Tetragonal Ba2ZnCu from first principles

Ba2ZnCu was modelled from Ba2AuCu (P4/mmm) by replacing Au by Zn.

Method
The geometry is from r2SCAN (our DFT code, 500 eV cutoff) under symmetry constraints. Values from PBEsol (our DFT code) follow a separate relaxation.

Computing times, on virtual CPUs of a shared AMD EPYC server
Method | k-points | One run
r2SCAN (our DFT code) | 9×9×5 | 36 s on 1 CPU
PBEsol (our DFT code) | 9×9×5 | 27 s on 1 CPU
r2SCAN+D3(BJ) (GPAW) | 9×9×5 | not given
MS1 (VASP) | 9×9×5 | not given
HSE06 (our DFT code) | 7×7×4 | 47 s on 2 CPUs
One run is the wall time to compute the 4-atom cell from scratch, at fixed geometry with those k-points, plus any analysis of its bands, orbitals and charges, which differs between methods.

The plasma energy is the unscreened one, from the bands' slopes on the Fermi surface, which was sampled on a fine grid of its own, and not on the k-mesh. It is not the plasmon's energy, which is shifted by transitions between bands. Among metals that have been measured, Drude fits to optical data mostly come within 10% of such values for simple and noble metals. They are up to about 40% lower for transition metals and their compounds, and lower still for strongly correlated ones. The mean over directions is a root mean square. The resistivity is only the part that phonons cause in a perfect, ordered crystal, by the Boltzmann equation with harmonic phonons and no thermal expansion. In tests, half of 74 compounds measured 1.1 to 2 times r2SCAN's value, or 1.2 to 2.1 times PBEsol's, in part from their defects. A quarter measured more, carbides often several times as much, and a few about a third less than was computed. With a mean free path under about 3 nm a real metal's resistivity begins to saturate. That is left out, and may be why PBEsol puts titanium's and vanadium's about 25% high. Vanadium's is 60% high in r2SCAN, which makes its coupling too strong. The mean over directions is the inverse of the mean conductivity, and is near a polycrystal's value.

Structure
The crystal is tetragonal (P4/mmm). Its primitive cell in JSON:
{"lattice_angstrom": [[4.0239, 0.0, 0.0], [0.0, 4.0239, 0.0], [0.0, 0.0, 7.9616]], "species": ["Cu", "Ba", "Ba", "Zn"], "fractional": [[0.5, 0.5, 0.0], [0.0, 0.0, 0.2437], [0.0, 0.0, 0.7563], [0.5, 0.5, 0.5]]}

Properties
Property | r2SCAN | PBEsol
Formation energy (eV/atom) | −0.006 | 0.012
Volume per atom (Å³) | 32.23 | 30.10
Resistivity from phonons at 300 K (mean over directions), in μΩ cm | 60.9 | 51.8
Drude plasma energy (mean over directions), in eV | 4.59 | 4.79

It has no band gap in r2SCAN. It has none in HSE06 either.

Stability
At 0 K, r2SCAN finds no imaginary vibration in a supercell of 72 atoms.